Relaxed structures: AgBiF4

In AgBiF4, one Bi atom in 4 was replaced by Sn, Sb or Pb. All runs used one cell of 24 atoms, in which the atoms and the lattice relaxed.

AgBiF4 (I41md), relaxed in r2SCAN (our DFT code):
{"group": "I4_1md", "cell": {"a": 7.66, "c": 7.487}, "sites": [["Ag", "4a", 0, 0, 0.0031], ["Bi", "4a", 0, 0, 0.5107], ["F", "8b", 0, 0.2963, 0.5168], ["F", "8b", 0, 0.3122, 0.9764]]}

AgBiF4 (I41md), relaxed in r2SCAN+rVV10 (our DFT code):
{"group": "I4_1md", "cell": {"a": 7.587, "c": 7.484}, "sites": [["Ag", "4a", 0, 0, 0.0027], ["Bi", "4a", 0, 0, 0.5108], ["F", "8b", 0, 0.2982, 0.5159], ["F", "8b", 0, 0.3114, 0.9774]]}

AgBiF4 (I41md), relaxed in SCAN+rVV10 (VASP):
{"group": "I4_1md", "cell": {"a": 7.568, "c": 7.479}, "sites": [["Ag", "4a", 0, 0, 0.0027], ["Bi", "4a", 0, 0, 0.5107], ["F", "8b", 0, 0.2992, 0.5146], ["F", "8b", 0, 0.3114, 0.9788]]}

AgBiF4 (I41md), relaxed in PBE0 (our DFT code):
{"group": "I4_1md", "cell": {"a": 7.75, "c": 7.548}, "sites": [["Ag", "4a", 0, 0, 0.0038], ["Bi", "4a", 0, 0, 0.5108], ["F", "8b", 0, 0.2926, 0.5203], ["F", "8b", 0, 0.315, 0.9725]]}

AgBiF4 (I41md), relaxed in HSE06 (our DFT code):
{"group": "I4_1md", "cell": {"a": 7.752, "c": 7.557}, "sites": [["Ag", "4a", 0, 0, 0.0039], ["Bi", "4a", 0, 0, 0.5108], ["F", "8b", 0, 0.2925, 0.5205], ["F", "8b", 0, 0.3151, 0.9722]]}

AgBiF4 (I41md), relaxed in LDA (CP2K):
{"group": "I4_1md", "cell": {"a": 7.481, "c": 7.444}, "sites": [["Ag", "4a", 0, 0, 0.0009], ["Bi", "4a", 0, 0, 0.51], ["F", "8b", 0, 0.3029, 0.5127], ["F", "8b", 0, 0.3103, 0.982]]}

Sn substituting for Bi in AgBiF4 (I41md), 1 in 4, spin-polarized, relaxed in r2SCAN (our DFT code):
24
Lattice="0 0 -7.4113 0 7.6037 0 7.6184 0 0" pbc="T T T"
Bi 3.809 0 -7.383
F 0 1.398 -7.124
F 0 6.206 -7.124
Sn 0 0 -5.617
F 2.13 0 -5.606
F 5.488 0 -5.606
Ag 3.809 3.802 -5.596
F 1.445 3.802 -5.465
F 6.173 3.802 -5.465
F 0 1.505 -3.954
F 0 6.099 -3.954
Bi 0 3.802 -3.876
Ag 3.809 0 -3.695
F 3.809 2.358 -3.555
F 3.809 5.245 -3.555
F 1.544 3.802 -2.028
F 6.075 3.802 -2.028
Bi 3.809 3.802 -1.945
Ag 0 0 -1.849
F 2.387 0 -1.586
F 5.231 0 -1.586
F 3.809 2.249 -0.132
Ag 0 3.802 -0.081
F 3.809 5.355 -0.132

Sn substituting for Bi in AgBiF4 (I41md), 1 in 4, spin-polarized, relaxed in PBEsol (our DFT code) (doubtful):
24
Lattice="0 0 -7.3261 0 7.6313 0 7.6164 0 0" pbc="T T T"
Bi 3.808 0 -7.31
F 0 1.419 -7.059
F 0 6.212 -7.059
Sn 0 0 -5.554
F 2.148 0 -5.55
F 5.468 0 -5.55
Ag 3.808 3.816 -5.509
F 1.455 3.816 -5.403
F 6.162 3.816 -5.403
F 0 1.52 -3.937
F 0 6.111 -3.937
Bi 0 3.816 -3.813
Ag 3.808 0 -3.658
F 3.808 2.356 -3.506
F 3.808 5.275 -3.506
F 1.538 3.816 -1.976
F 6.079 3.816 -1.976
Bi 3.808 3.816 -1.903
Ag 0 0 -1.828
F 2.368 0 -1.599
F 5.249 0 -1.599
F 3.808 2.258 -0.112
Ag 0 3.816 -0.059
F 3.808 5.374 -0.112

Sn substituting for Bi in AgBiF4 (I41md), 1 in 4, spin-polarized, relaxed in r2SCAN+rVV10 (our DFT code):
24
Lattice="0 0 -7.4056 0 7.532 0 7.5525 0 0" pbc="T T T"
Bi 3.776 0 -7.365
F 0 1.394 -7.122
F 0 6.138 -7.122
Sn 0 0 -5.612
F 2.123 0 -5.583
F 5.43 0 -5.583
Ag 3.776 3.766 -5.593
F 1.437 3.766 -5.477
F 6.116 3.766 -5.477
F 0 1.473 -3.941
Bi 0 3.766 -3.881
F 0 6.059 -3.941
Ag 3.776 0 -3.678
F 3.776 2.332 -3.566
F 3.776 5.2 -3.566
F 1.518 3.766 -2.03
F 6.035 3.766 -2.03
Bi 3.776 3.766 -1.947
Ag 0 0 -1.847
F 2.36 0 -1.58
F 5.192 0 -1.58
F 3.776 2.241 -0.13
Ag 0 3.766 -0.09
F 3.776 5.291 -0.13

Sn substituting for Bi in AgBiF4 (I41md), 1 in 4, spin-polarized, relaxed in SCAN+rVV10 (VASP):
24
Lattice="0 0 -7.394 0 7.5248 0 7.5327 0 0" pbc="T T T"
Bi 3.766 0 -7.365
F 0 1.395 -7.108
F 0 6.13 -7.108
Sn 0 0 -5.596
F 2.132 0 -5.585
F 5.4 0 -5.585
Ag 3.766 3.762 -5.583
F 1.434 3.762 -5.481
F 6.099 3.762 -5.481
F 0 1.475 -3.903
Bi 0 3.762 -3.872
F 0 6.05 -3.903
Ag 3.766 0 -3.676
F 3.766 2.326 -3.57
F 3.766 5.199 -3.57
F 1.506 3.762 -2.015
F 6.026 3.762 -2.015
Bi 3.766 3.762 -1.946
Ag 0 0 -1.833
F 2.346 0 -1.6
F 5.186 0 -1.6
F 3.766 2.245 -0.123
Ag 0 3.762 -0.092
F 3.766 5.279 -0.123

Sn substituting for Bi in AgBiF4 (I41md), 1 in 4, spin-polarized, relaxed in LDA (CP2K) (doubtful):
24
Lattice="0 0 -7.353 0 7.4567 0 7.4197 0 0" pbc="T T T"
Bi 3.71 0 -7.332
F 0 1.4 -7.082
F 0 6.057 -7.082
Sn 0 0 -5.578
F 2.132 0 -5.547
F 5.288 0 -5.547
F 1.422 3.728 -5.474
Ag 3.71 3.728 -5.514
F 5.998 3.728 -5.474
F 0 1.436 -3.925
F 0 6.021 -3.925
Bi 0 3.728 -3.84
Ag 3.71 0 -3.655
F 3.71 2.293 -3.542
F 3.71 5.164 -3.542
F 1.447 3.728 -1.966
F 5.973 3.728 -1.966
Bi 3.71 3.728 -1.905
Ag 0 0 -1.836
F 2.286 0 -1.633
F 5.134 0 -1.633
F 3.71 2.251 -0.089
Ag 0 3.728 -0.065
F 3.71 5.206 -0.089

Pb substituting for Bi in AgBiF4 (I41md), 1 in 4, spin-polarized, relaxed in r2SCAN (our DFT code):
24
Lattice="0 0 -7.4356 0 7.5719 0 7.6441 0 0" pbc="T T T"
Ag 0 3.786 -7.422
F 2.426 0 -5.753
F 5.218 0 -5.753
Pb 0 0 -5.718
Ag 3.822 3.786 -5.495
F 1.401 3.786 -5.434
F 6.243 3.786 -5.434
F 0 1.527 -3.792
Bi 0 3.786 -3.764
F 0 6.045 -3.792
Ag 3.822 0 -3.707
F 3.822 2.368 -3.476
F 3.822 5.204 -3.476
F 1.552 3.786 -1.933
F 6.092 3.786 -1.933
Ag 0 0 -1.831
Bi 3.822 3.786 -1.847
F 2.262 0 -1.744
F 5.382 0 -1.744
Bi 3.822 0 -0.077
F 0 1.655 -0.118
F 0 5.917 -0.118
F 3.822 2.272 -0.001
F 3.822 5.3 -0.001

Pb substituting for Bi in AgBiF4 (I41md), 1 in 4, spin-polarized, relaxed in PBEsol (our DFT code):
24
Lattice="0 0 -7.3622 0 7.5661 0 7.6652 0 0" pbc="T T T"
Ag 0 3.783 -7.341
F 2.423 0 -5.658
F 5.242 0 -5.658
Pb 0 0 -5.643
Ag 3.833 3.783 -5.463
F 1.429 3.783 -5.384
F 6.236 3.783 -5.384
F 0 1.522 -3.72
Bi 0 3.783 -3.725
F 0 6.045 -3.72
Ag 3.833 0 -3.648
F 3.833 2.35 -3.495
F 3.833 5.216 -3.495
F 1.563 3.783 -1.935
Bi 3.833 3.783 -1.863
F 6.102 3.783 -1.935
Ag 0 0 -1.784
F 2.294 0 -1.725
F 5.371 0 -1.725
Bi 3.833 0 -0.059
F 0 1.648 -0.103
F 0 5.918 -0.103
F 3.833 2.279 -0.033
F 3.833 5.287 -0.033

Pb substituting for Bi in AgBiF4 (I41md), 1 in 4, spin-polarized, relaxed in r2SCAN+rVV10 (our DFT code):
24
Lattice="0 0 -7.438 0 7.5037 0 7.5692 0 0" pbc="T T T"
F 3.785 2.262 -7.424
Ag 0 3.752 -7.414
F 3.785 5.241 -7.424
F 2.41 0 -5.764
F 5.159 0 -5.764
Pb 0 0 -5.723
Ag 3.785 3.752 -5.48
F 1.4 3.752 -5.435
F 6.169 3.752 -5.435
F 0 1.501 -3.777
Bi 0 3.752 -3.761
F 0 6.002 -3.777
Ag 3.785 0 -3.727
F 3.785 2.338 -3.471
F 3.785 5.166 -3.471
F 1.523 3.752 -1.926
F 6.046 3.752 -1.926
Ag 0 0 -1.844
F 2.24 0 -1.774
F 5.329 0 -1.774
Bi 3.785 3.752 -1.838
Bi 3.785 0 -0.092
F 0 1.617 -0.119
F 0 5.887 -0.119

Pb substituting for Bi in AgBiF4 (I41md), 1 in 4, spin-polarized, relaxed in SCAN+rVV10 (VASP):
24
Lattice="0 0 -7.431 0 7.4895 0 7.5509 0 0" pbc="T T T"
F 3.775 2.26 -7.392
Ag 0 3.745 -7.411
F 3.775 5.23 -7.392
F 2.413 0 -5.76
F 5.138 0 -5.76
Pb 0 0 -5.725
Ag 3.775 3.745 -5.467
F 1.4 3.745 -5.437
F 6.151 3.745 -5.437
F 0 1.492 -3.778
Bi 0 3.745 -3.761
F 0 5.997 -3.778
Ag 3.775 0 -3.723
F 3.775 2.332 -3.462
F 3.775 5.157 -3.462
F 1.516 3.745 -1.919
F 6.035 3.745 -1.919
Ag 0 0 -1.849
F 2.217 0 -1.789
F 5.334 0 -1.789
Bi 3.775 3.745 -1.825
Bi 3.775 0 -0.095
F 0 1.613 -0.124
F 0 5.877 -0.124

Pb substituting for Bi in AgBiF4 (I41md), 1 in 4, spin-polarized, relaxed in PBE0 (our DFT code):
24
Lattice="0 0 -7.4608 0 7.7125 0 7.7548 0 0" pbc="T T T"
Pb 0 0 -5.755
F 2.411 0 -5.702
F 5.344 0 -5.702
Ag 3.877 3.856 -5.551
F 1.366 3.856 -5.497
F 6.389 3.856 -5.497
F 0 1.611 -3.956
F 0 6.101 -3.956
Bi 0 3.856 -3.838
Ag 3.877 0 -3.681
F 3.877 2.458 -3.479
F 3.877 5.254 -3.479
Ag 0 0 -1.881
F 1.579 3.856 -1.933
Bi 3.877 3.856 -1.858
F 6.176 3.856 -1.933
F 2.363 0 -1.623
F 5.392 0 -1.623
Bi 3.877 0 -0.003
F 0 1.84 -0.038
F 3.877 2.288 -0.043
Ag 0 3.856 -0.045
F 3.877 5.424 -0.043
F 0 5.873 -0.038

Pb substituting for Bi in AgBiF4 (I41md), 1 in 4, spin-polarized, relaxed in HSE06 (our DFT code):
24
Lattice="0 0 -7.4691 0 7.7139 0 7.759 0 0" pbc="T T T"
Pb 0 0 -5.758
F 2.411 0 -5.712
F 5.348 0 -5.712
Ag 3.879 3.857 -5.558
F 1.367 3.857 -5.498
F 6.392 3.857 -5.498
F 0 1.612 -3.96
F 0 6.102 -3.96
Bi 0 3.857 -3.841
Ag 3.879 0 -3.688
F 3.879 2.458 -3.482
F 3.879 5.256 -3.482
Ag 0 0 -1.879
F 1.581 3.857 -1.937
Bi 3.879 3.857 -1.862
F 6.178 3.857 -1.937
F 2.365 0 -1.624
F 5.394 0 -1.624
Bi 3.879 0 -0.005
F 0 1.839 -0.036
F 3.879 2.288 -0.046
Ag 0 3.857 -0.044
F 3.879 5.426 -0.046
F 0 5.875 -0.036
